Relaxed structures: MgZnO2

One point defect at a time was put into MgZnO2: O vacancy; Mg vacancy; Zn vacancy. The perfect cell has 32 atoms. Its lattice was held, and the atoms relaxed.

A neutral O vacancy in MgZnO2 (P-4m2), 32-atom cell, relaxed in LDA (VASP):
{"group": "Fmm2", "cell": {"a": 12.866, "b": 12.866, "c": 8.855}, "sites": [["Mg", "8d", 0.1238, 0, 0.6261], ["Mg", "8d", 0.1277, 0, 0.1252], ["Mg", "16e", 0.1237, 0.2498, 0.6253], ["O", "4a", 0, 0, 0.7527], ["O", "8b", 0.25, 0.25, 0.2483], ["O", "8c", 0, 0.2436, 0.253], ["O", "8d", 0.2492, 0, 0.7504], ["O", "16e", 0.1228, 0.1244, 0.5003], ["O", "16e", 0.1248, 0.1245, 0.002], ["Zn", "8c", 0, 0.1068, 0.3643], ["Zn", "8c", 0, 0.1282, 0.8743], ["Zn", "16e", 0.2487, 0.1257, 0.3762]]}

A neutral Mg vacancy in MgZnO2 (P-4m2), 32-atom cell, spin-polarized, relaxed in LDA (VASP):
{"group": "I-42m", "cell": {"a": 9.097, "c": 8.855}, "sites": [["Mg", "2b", 0, 0, 0.5], ["Mg", "4c", 0, 0.5, 0], ["Mg", "8i", 0.2464, 0.2464, 0.0039], ["O", "8i", 0.1272, 0.1272, 0.3798], ["O", "8i", 0.1351, 0.1351, 0.859], ["O", "16j", 0.123, 0.3752, 0.1252], ["Zn", "16j", 0.0017, 0.2483, 0.2514]]}

A neutral Zn vacancy in MgZnO2 (P-4m2), 32-atom cell, spin-polarized, relaxed in LDA (VASP):
{"group": "I-42m", "cell": {"a": 9.097, "c": 8.855}, "sites": [["Mg", "16j", 0.0026, 0.2501, 0.2473], ["O", "8i", 0.1229, 0.1229, 0.3737], ["O", "8i", 0.142, 0.142, 0.8631], ["O", "16j", 0.1223, 0.3736, 0.6251], ["Zn", "2b", 0, 0, 0.5], ["Zn", "4c", 0, 0.5, 0], ["Zn", "8i", 0.2476, 0.2476, 0.5015]]}
